Relaxed structures: Hf2CoNi2Si4

One point defect at a time was put into Hf2CoNi2Si4: Ni vacancy (7-fold site); Hf vacancy (next to 3 Co); Si interstitial. The perfect cell has 36 atoms. Its lattice was held, and the atoms relaxed.

Hf2CoNi2Si4 (P3m1), relaxed in r2SCAN (VASP):
{"group": "P3m1", "cell": {"a": 3.848, "c": 10.569}, "sites": [["Co", "1b", "1/3", "2/3", 0.3789], ["Hf", "1a", 0, 0, 0.2731], ["Hf", "1b", "1/3", "2/3", 0.0623], ["Ni", "1a", 0, 0, 0.9536], ["Ni", "1c", "2/3", "1/3", 0.6675], ["Si", "1a", 0, 0, 0.7405], ["Si", "1b", "1/3", "2/3", 0.5903], ["Si", "1c", "2/3", "1/3", 0.4426], ["Si", "1c", "2/3", "1/3", 0.8911]]}

Hf2CoNi2Si4 (P3m1), relaxed in PBEsol (VASP):
{"group": "P3m1", "cell": {"a": 3.837, "c": 10.531}, "sites": [["Co", "1b", "1/3", "2/3", 0.6243], ["Hf", "1a", 0, 0, 0.7292], ["Hf", "1b", "1/3", "2/3", 0.9351], ["Ni", "1a", 0, 0, 0.0433], ["Ni", "1c", "2/3", "1/3", 0.3325], ["Si", "1a", 0, 0, 0.2579], ["Si", "1b", "1/3", "2/3", 0.4118], ["Si", "1c", "2/3", "1/3", 0.108], ["Si", "1c", "2/3", "1/3", 0.558]]}

A neutral Ni vacancy (7-fold site) in Hf2CoNi2Si4 (P3m1), 36-atom cell, relaxed in r2SCAN (VASP):
{"group": "P3m1", "cell": {"a": 7.696, "c": 10.569}, "sites": [["Co", "1c", "2/3", "1/3", 0.3805], ["Co", "3d", 0.1682, 0.3364, 0.3746], ["Hf", "1a", 0, 0, 0.276], ["Hf", "1c", "2/3", "1/3", 0.0633], ["Hf", "3d", 0.1457, 0.2914, 0.0543], ["Hf", "3d", 0.5015, 0.003, 0.2688], ["Ni", "1b", "1/3", "2/3", 0.6656], ["Ni", "3d", 0.0032, 0.5016, 0.9555], ["Ni", "3d", 0.3293, 0.1647, 0.6695], ["Si", "1a", 0, 0, 0.7909], ["Si", "1b", "1/3", "2/3", 0.4408], ["Si", "1b", "1/3", "2/3", 0.8963], ["Si", "1c", "2/3", "1/3", 0.5905], ["Si", "3d", 0.0049, 0.5025, 0.74], ["Si", "3d", 0.1661, 0.3322, 0.5857], ["Si", "3d", 0.3338, 0.1669, 0.4438], ["Si", "3d", 0.345, 0.1725, 0.8876]]}

A neutral Ni vacancy (7-fold site) in Hf2CoNi2Si4 (P3m1), 36-atom cell, relaxed in PBEsol (VASP):
{"group": "P3m1", "cell": {"a": 7.674, "c": 10.531}, "sites": [["Co", "1c", "2/3", "1/3", 0.3755], ["Co", "3d", 0.1681, 0.3363, 0.3719], ["Hf", "1a", 0, 0, 0.2762], ["Hf", "1c", "2/3", "1/3", 0.0666], ["Hf", "3d", 0.1451, 0.2901, 0.0567], ["Hf", "3d", 0.5, 0, 0.2654], ["Ni", "1b", "1/3", "2/3", 0.6666], ["Ni", "3d", 0.0033, 0.5017, 0.9602], ["Ni", "3d", 0.3298, 0.1649, 0.6693], ["Si", "1a", 0, 0, 0.7846], ["Si", "1b", "1/3", "2/3", 0.4421], ["Si", "1b", "1/3", "2/3", 0.8969], ["Si", "1c", "2/3", "1/3", 0.588], ["Si", "3d", 0.0048, 0.5024, 0.7428], ["Si", "3d", 0.1659, 0.3317, 0.5843], ["Si", "3d", 0.3352, 0.1676, 0.4426], ["Si", "3d", 0.3442, 0.1721, 0.8889]]}

A neutral Hf vacancy (next to 3 Co) in Hf2CoNi2Si4 (P3m1), 36-atom cell, relaxed in r2SCAN (VASP):
{"group": "P3m1", "cell": {"a": 7.696, "c": 10.569}, "sites": [["Co", "1a", 0, 0, 0.3829], ["Co", "3d", 0.0103, 0.5051, 0.3669], ["Hf", "1a", 0, 0, 0.0626], ["Hf", "3d", 0.0174, 0.5087, 0.0708], ["Hf", "3d", 0.3238, 0.1619, 0.2724], ["Ni", "1b", "1/3", "2/3", 0.9458], ["Ni", "1c", "2/3", "1/3", 0.6598], ["Ni", "3d", 0.166, 0.3319, 0.6689], ["Ni", "3d", 0.3367, 0.1683, 0.9623], ["Si", "1a", 0, 0, 0.5923], ["Si", "1b", "1/3", "2/3", 0.7355], ["Si", "1c", "2/3", "1/3", 0.4326], ["Si", "1c", "2/3", "1/3", 0.8952], ["Si", "3d", 0.0034, 0.5017, 0.5839], ["Si", "3d", 0.1664, 0.3327, 0.8917], ["Si", "3d", 0.1668, 0.3336, 0.4452], ["Si", "3d", 0.3376, 0.1688, 0.7455]]}

A neutral Hf vacancy (next to 3 Co) in Hf2CoNi2Si4 (P3m1), 36-atom cell, relaxed in PBEsol (VASP):
{"group": "P3m1", "cell": {"a": 7.674, "c": 10.531}, "sites": [["Co", "1a", 0, 0, 0.3808], ["Co", "3d", 0.0115, 0.5057, 0.3636], ["Hf", "1a", 0, 0, 0.0646], ["Hf", "3d", 0.0192, 0.5096, 0.0744], ["Hf", "3d", 0.3236, 0.1618, 0.2697], ["Ni", "1b", "1/3", "2/3", 0.9473], ["Ni", "1c", "2/3", "1/3", 0.659], ["Ni", "3d", 0.166, 0.332, 0.6689], ["Ni", "3d", 0.3373, 0.1686, 0.9651], ["Si", "1a", 0, 0, 0.5912], ["Si", "1b", "1/3", "2/3", 0.7364], ["Si", "1c", "2/3", "1/3", 0.4303], ["Si", "1c", "2/3", "1/3", 0.8974], ["Si", "3d", 0.003, 0.5015, 0.582], ["Si", "3d", 0.1661, 0.3322, 0.8926], ["Si", "3d", 0.1671, 0.3341, 0.4443], ["Si", "3d", 0.338, 0.169, 0.7468]]}

A neutral Si interstitial in Hf2CoNi2Si4 (P3m1), 36-atom cell, relaxed in r2SCAN (VASP):
{"group": "P3m1", "cell": {"a": 7.696, "c": 10.569}, "sites": [["Co", "1b", "1/3", "2/3", 0.4102], ["Co", "3d", 0.317, 0.1585, 0.3595], ["Hf", "1b", "1/3", "2/3", 0.0439], ["Hf", "1c", "2/3", "1/3", 0.2676], ["Hf", "3d", 0.1917, 0.3835, 0.2705], ["Hf", "3d", 0.3206, 0.1603, 0.0669], ["Ni", "1a", 0, 0, 0.6669], ["Ni", "1c", "2/3", "1/3", 0.9709], ["Ni", "3d", 0.1668, 0.3335, 0.9459], ["Ni", "3d", 0.5051, 0.0103, 0.6649], ["Si", "1a", 0, 0, 0.2316], ["Si", "1a", 0, 0, 0.4551], ["Si", "1a", 0, 0, 0.8867], ["Si", "1b", "1/3", "2/3", 0.6117], ["Si", "1c", "2/3", "1/3", 0.7543], ["Si", "3d", 0.166, 0.332, 0.7373], ["Si", "3d", 0.3344, 0.1672, 0.5783], ["Si", "3d", 0.505, 0.0101, 0.8895], ["Si", "3d", 0.5056, 0.0111, 0.4434]]}

A neutral Si interstitial in Hf2CoNi2Si4 (P3m1), 36-atom cell, relaxed in PBEsol (VASP):
{"group": "P3m1", "cell": {"a": 7.674, "c": 10.531}, "sites": [["Co", "1c", "2/3", "1/3", 0.4107], ["Co", "3d", 0.1749, 0.3498, 0.3574], ["Hf", "1a", 0, 0, 0.2656], ["Hf", "1c", "2/3", "1/3", 0.0446], ["Hf", "3d", 0.173, 0.346, 0.0684], ["Hf", "3d", 0.5257, 0.0514, 0.2686], ["Ni", "1a", 0, 0, 0.9735], ["Ni", "1b", "1/3", "2/3", 0.6671], ["Ni", "3d", 0.3227, 0.1613, 0.6649], ["Ni", "3d", 0.5001, 0.0001, 0.9476], ["Si", "1a", 0, 0, 0.7548], ["Si", "1b", "1/3", "2/3", 0.2295], ["Si", "1b", "1/3", "2/3", 0.4544], ["Si", "1b", "1/3", "2/3", 0.8881], ["Si", "1c", "2/3", "1/3", 0.6128], ["Si", "3d", 0.0016, 0.5008, 0.7379], ["Si", "3d", 0.1661, 0.3322, 0.5778], ["Si", "3d", 0.3215, 0.1608, 0.4422], ["Si", "3d", 0.3231, 0.1615, 0.8907]]}
